BaNbPt4 (F-43m)

This crystal was modelled from BaZrPt4 (F-43m; itself made from PrAl2 by substitution) by replacing Zr by Nb.

How was it computed?
Structure relaxed by PBEsol in the program VASP. Relaxed separately: the machine-learned potential PET-OMat-S.

Computing times, on virtual CPUs of a shared server
Method | k-points | One run
PBEsol (VASP) | 8×8×8 | 2.3 min on 1 CPU
revTPSS (VASP) | 8×8×8 | 4.3 min on 2 CPUs
PET-OMat-S | n/a | under 1 s on 1 CPU
One run is the wall time to compute the 6-atom cell from scratch, at fixed geometry with those k-points, plus any analysis of its bands, orbitals and charges, which differs between methods.

A machine-learned potential finds that this structure, once disturbed, distorts and gains at least 273 meV per atom. The density of states is a broadened average over interpolated bands, and can be 20% or more from the value at the Fermi level itself.

What does the calculation predict?
Property | Method and value
Formation energy (eV/atom) | PBEsol gives −0.110, PET-OMat-S gives −0.130
Volume per atom (Å³) | PBEsol gives 18.48, PET-OMat-S gives 19.58
Density of states at E_F (states/eV per atom) | PBEsol gives 1.15

It has no band gap in PBEsol, and the states at the Fermi level are mainly Nb d and Pt d.

What is known of its stability?
At 0 K, PET-OMat-S finds it unstable, with imaginary vibration at the zone centre (down to 71i cm⁻¹).

Where are the atoms?
The crystal is cubic (F-43m). Its primitive cell in extended XYZ format, in Å:
6
Lattice="0 3.8132 3.8132 3.8132 0 3.8132 3.8132 3.8132 0" pbc="T T T"
Nb 5.72 5.72 5.72
Ba 0 0 0
Pt 4.763 2.863 4.763
Pt 4.763 4.763 2.863
Pt 2.863 4.763 4.763
Pt 2.863 2.863 2.863